Relaxed structures: CoPdNi2Si8

Biaxial strain was applied to CoPdNi2Si8 in the (001) plane. Positive strain is tensile. Indices refer to the conventional cell of the ordered crystal (Cm). The atoms and the rest of the lattice relaxed, so that the only stress is the imposed one.

CoPdNi2Si8 (Cm), -1.6% biaxial strain in the (001) plane, relaxed in r2SCAN (VASP):
{"group": "Cm", "cell": {"a": 12.57, "b": 3.765, "c": 6.802, "beta": 97.96}, "sites": [["Co", "2a", 0.0035, 0.5, 0.5103], ["Ni", "2a", 0.2506, 0, 0.7472], ["Ni", "2a", 0.4961, 0.5, 0.9982], ["Pd", "2a", 0.2498, 0.5, 0.2446], ["Si", "2a", 0.0527, 0.5, 0.189], ["Si", "2a", 0.0622, 0, 0.6871], ["Si", "2a", 0.1796, 0, 0.0395], ["Si", "2a", 0.1862, 0.5, 0.5704], ["Si", "2a", 0.3128, 0.5, 0.9215], ["Si", "2a", 0.3208, 0, 0.4545], ["Si", "2a", 0.4384, 0, 0.8116], ["Si", "2a", 0.4472, 0.5, 0.3262]]}

CoPdNi2Si8 (Cm), -1.6% biaxial strain in the (001) plane, relaxed in PBEsol (VASP):
{"group": "Cm", "cell": {"a": 12.579, "b": 3.771, "c": 6.801, "beta": 98.01}, "sites": [["Co", "2a", 0.0034, 0.5, 0.5099], ["Ni", "2a", 0.2505, 0, 0.7472], ["Ni", "2a", 0.4962, 0.5, 0.9983], ["Pd", "2a", 0.2498, 0.5, 0.2448], ["Si", "2a", 0.053, 0.5, 0.1891], ["Si", "2a", 0.0619, 0, 0.6868], ["Si", "2a", 0.1799, 0, 0.0405], ["Si", "2a", 0.1861, 0.5, 0.5701], ["Si", "2a", 0.3129, 0.5, 0.9219], ["Si", "2a", 0.3206, 0, 0.4537], ["Si", "2a", 0.4387, 0, 0.8116], ["Si", "2a", 0.4469, 0.5, 0.326]]}

CoPdNi2Si8 (Cm), -0.8% biaxial strain in the (001) plane, relaxed in r2SCAN (VASP):
{"group": "Cm", "cell": {"a": 12.671, "b": 3.796, "c": 6.749, "beta": 98.6}, "sites": [["Co", "2a", 0.0033, 0.5, 0.51], ["Ni", "2a", 0.2507, 0, 0.7472], ["Ni", "2a", 0.4964, 0.5, 0.9982], ["Pd", "2a", 0.2496, 0.5, 0.2447], ["Si", "2a", 0.053, 0.5, 0.1892], ["Si", "2a", 0.0625, 0, 0.6869], ["Si", "2a", 0.1795, 0, 0.0404], ["Si", "2a", 0.1855, 0.5, 0.5709], ["Si", "2a", 0.3136, 0.5, 0.9215], ["Si", "2a", 0.321, 0, 0.4535], ["Si", "2a", 0.4382, 0, 0.812], ["Si", "2a", 0.4467, 0.5, 0.3255]]}

CoPdNi2Si8 (Cm), -0.8% biaxial strain in the (001) plane, relaxed in PBEsol (VASP):
{"group": "Cm", "cell": {"a": 12.681, "b": 3.802, "c": 6.747, "beta": 98.63}, "sites": [["Co", "2a", 0.0032, 0.5, 0.5095], ["Ni", "2a", 0.2507, 0, 0.7474], ["Ni", "2a", 0.4965, 0.5, 0.9982], ["Pd", "2a", 0.2496, 0.5, 0.2451], ["Si", "2a", 0.0533, 0.5, 0.1891], ["Si", "2a", 0.0622, 0, 0.6865], ["Si", "2a", 0.1797, 0, 0.0416], ["Si", "2a", 0.1854, 0.5, 0.5708], ["Si", "2a", 0.3136, 0.5, 0.922], ["Si", "2a", 0.3209, 0, 0.4528], ["Si", "2a", 0.4385, 0, 0.812], ["Si", "2a", 0.4464, 0.5, 0.3252]]}

CoPdNi2Si8 (Cm), +0.8% biaxial strain in the (001) plane, relaxed in r2SCAN (VASP):
{"group": "Cm", "cell": {"a": 12.875, "b": 3.857, "c": 6.653, "beta": 99.94}, "sites": [["Co", "2a", 0.003, 0.5, 0.5089], ["Ni", "2a", 0.2511, 0, 0.7477], ["Ni", "2a", 0.4968, 0.5, 0.9981], ["Pd", "2a", 0.2491, 0.5, 0.2453], ["Si", "2a", 0.0535, 0.5, 0.1894], ["Si", "2a", 0.0631, 0, 0.6863], ["Si", "2a", 0.1793, 0, 0.0427], ["Si", "2a", 0.1841, 0.5, 0.572], ["Si", "2a", 0.315, 0.5, 0.9221], ["Si", "2a", 0.3214, 0, 0.4517], ["Si", "2a", 0.4379, 0, 0.8123], ["Si", "2a", 0.4457, 0.5, 0.3235]]}

CoPdNi2Si8 (Cm), +0.8% biaxial strain in the (001) plane, relaxed in PBEsol (VASP):
{"group": "Cm", "cell": {"a": 12.886, "b": 3.863, "c": 6.647, "beta": 100.1}, "sites": [["Co", "2a", 0.0028, 0.5, 0.5084], ["Ni", "2a", 0.2511, 0, 0.7477], ["Ni", "2a", 0.4971, 0.5, 0.9982], ["Pd", "2a", 0.2491, 0.5, 0.2457], ["Si", "2a", 0.0537, 0.5, 0.1894], ["Si", "2a", 0.0628, 0, 0.6859], ["Si", "2a", 0.1797, 0, 0.0437], ["Si", "2a", 0.1839, 0.5, 0.5719], ["Si", "2a", 0.3152, 0.5, 0.9227], ["Si", "2a", 0.321, 0, 0.4509], ["Si", "2a", 0.4383, 0, 0.8123], ["Si", "2a", 0.4454, 0.5, 0.3231]]}

CoPdNi2Si8 (Cm), +1.6% biaxial strain in the (001) plane, relaxed in r2SCAN (VASP):
{"group": "Cm", "cell": {"a": 12.978, "b": 3.887, "c": 6.612, "beta": 100.58}, "sites": [["Co", "2a", 0.4973, 0, 0.4917], ["Ni", "2a", 0.0029, 0, 0.002], ["Ni", "2a", 0.2488, 0.5, 0.2521], ["Pd", "2a", 0.2511, 0, 0.7543], ["Si", "2a", 0.0547, 0, 0.6774], ["Si", "2a", 0.0622, 0.5, 0.1875], ["Si", "2a", 0.1786, 0.5, 0.5493], ["Si", "2a", 0.1843, 0, 0.0776], ["Si", "2a", 0.3166, 0, 0.4274], ["Si", "2a", 0.3206, 0.5, 0.9561], ["Si", "2a", 0.4367, 0.5, 0.3141], ["Si", "2a", 0.4463, 0, 0.8105]]}

CoPdNi2Si8 (Cm), +1.6% biaxial strain in the (001) plane, relaxed in PBEsol (VASP):
{"group": "Cm", "cell": {"a": 12.989, "b": 3.894, "c": 6.602, "beta": 100.77}, "sites": [["Co", "2a", 0.0025, 0.5, 0.5078], ["Ni", "2a", 0.2512, 0, 0.748], ["Ni", "2a", 0.4974, 0.5, 0.9982], ["Pd", "2a", 0.2489, 0.5, 0.246], ["Si", "2a", 0.0539, 0.5, 0.1895], ["Si", "2a", 0.0631, 0, 0.6856], ["Si", "2a", 0.1798, 0, 0.0448], ["Si", "2a", 0.1833, 0.5, 0.5724], ["Si", "2a", 0.3159, 0.5, 0.9231], ["Si", "2a", 0.321, 0, 0.45], ["Si", "2a", 0.4382, 0, 0.8124], ["Si", "2a", 0.4449, 0.5, 0.3221]]}

CoPdNi2Si8 (Cm), +1.6% biaxial strain in the (001) plane, other dimensions held, relaxed in r2SCAN (VASP):
{"group": "Cm", "cell": {"a": 12.978, "b": 3.887, "c": 6.703, "beta": 99.43}, "sites": [["Co", "2a", 0.0031, 0.5, 0.5091], ["Ni", "2a", 0.251, 0, 0.7476], ["Ni", "2a", 0.4966, 0.5, 0.9979], ["Pd", "2a", 0.2492, 0.5, 0.2454], ["Si", "2a", 0.0536, 0.5, 0.1888], ["Si", "2a", 0.0632, 0, 0.6858], ["Si", "2a", 0.179, 0, 0.0431], ["Si", "2a", 0.1841, 0.5, 0.5725], ["Si", "2a", 0.3148, 0.5, 0.9213], ["Si", "2a", 0.3218, 0, 0.4515], ["Si", "2a", 0.4377, 0, 0.8125], ["Si", "2a", 0.4458, 0.5, 0.3246]]}

CoPdNi2Si8 (Cm), +1.6% biaxial strain in the (001) plane, other dimensions held, relaxed in PBEsol (VASP):
{"group": "Cm", "cell": {"a": 12.988, "b": 3.894, "c": 6.697, "beta": 99.53}, "sites": [["Co", "2a", 0.003, 0.5, 0.5085], ["Ni", "2a", 0.251, 0, 0.7477], ["Ni", "2a", 0.4969, 0.5, 0.998], ["Pd", "2a", 0.2492, 0.5, 0.2458], ["Si", "2a", 0.0538, 0.5, 0.1887], ["Si", "2a", 0.0628, 0, 0.6854], ["Si", "2a", 0.1794, 0, 0.0442], ["Si", "2a", 0.184, 0.5, 0.5725], ["Si", "2a", 0.3149, 0.5, 0.9218], ["Si", "2a", 0.3214, 0, 0.4506], ["Si", "2a", 0.4381, 0, 0.8125], ["Si", "2a", 0.4456, 0.5, 0.3243]]}
